Computed properties of Mg3Hf3Ni5Pd (Cmm2)

Mg3Hf3Ni5Pd was modelled from MgHfPd2 (P4/mmm) by replacing 83.3% of the Pd by Ni in an ordered pattern.

How was it computed?
The DFT code relaxed the cell in r2SCAN, with the DFT code's soft PAW datasets, plane waves to 500 eV, Gaussian smearing of 0.1 eV. A copy was also relaxed with PBEsol and the machine-learned potential SevenNet-l3i5.

Computing times, on virtual CPUs of a shared AMD EPYC server
Method | k-points | One run
r2SCAN | 7×5×7 | 2.5 min on 1 CPU
PBEsol | 7×5×7 | 1.9 min on 1 CPU
SevenNet-l3i5 | n/a | under 1 s on 1 CPU
One run is the wall time to compute the 12-atom cell from scratch, at fixed geometry with those k-points, plus any analysis of its bands, orbitals and charges, which differs between methods.

The properties listed below are for a state with no moment on Ni. The density of states is a broadened average over interpolated bands, and can be 20% or more from the value at the Fermi level itself.

Where are the atoms?
data_Mg3Hf3Ni5Pd
_symmetry_space_group_name_H-M 'Cmm2'
_symmetry_Int_Tables_number 35
_cell_length_a 4.455
_cell_length_b 13.375
_cell_length_c 6.284
_cell_angle_alpha 90
_cell_angle_beta 90
_cell_angle_gamma 90
loop_
_atom_site_label
_atom_site_fract_x
_atom_site_fract_y
_atom_site_fract_z
Mg1 0 0.3291 0.0013
Mg2 0 0 0.005
Ni1 0 0.1657 0.2697
Ni2 0 0.5 0.2608
Ni3 0 0.1661 0.7252
Pd1 0 0.5 0.7581
Hf1 0 0.3316 0.4956
Hf2 0 0 0.4925

What does the calculation predict?
Method | Formation energy (eV/atom) | Volume per atom (Å³) | Bulk modulus (GPa) | Density of states within 0.4 eV of E_F (states/eV per atom)
r2SCAN | −0.369 | 15.60 | n/a | 0.58
PBEsol | −0.387 | 15.40 | 105 | 0.61
SevenNet-l3i5 | −0.424 | 16.07 | 95 | n/a

It has no band gap in r2SCAN, and the states at the Fermi level are mainly Ni d and Hf d.

What is known of its stability?
At 0 K, r2SCAN finds no imaginary vibration at the zone centre, though SevenNet-l3i5 finds a vibration that is very soft or unstable. Its r2SCAN energy of mixing from MgHfPd2 and MgHfNi2 in the P4/mmm structure is +3 meV/atom.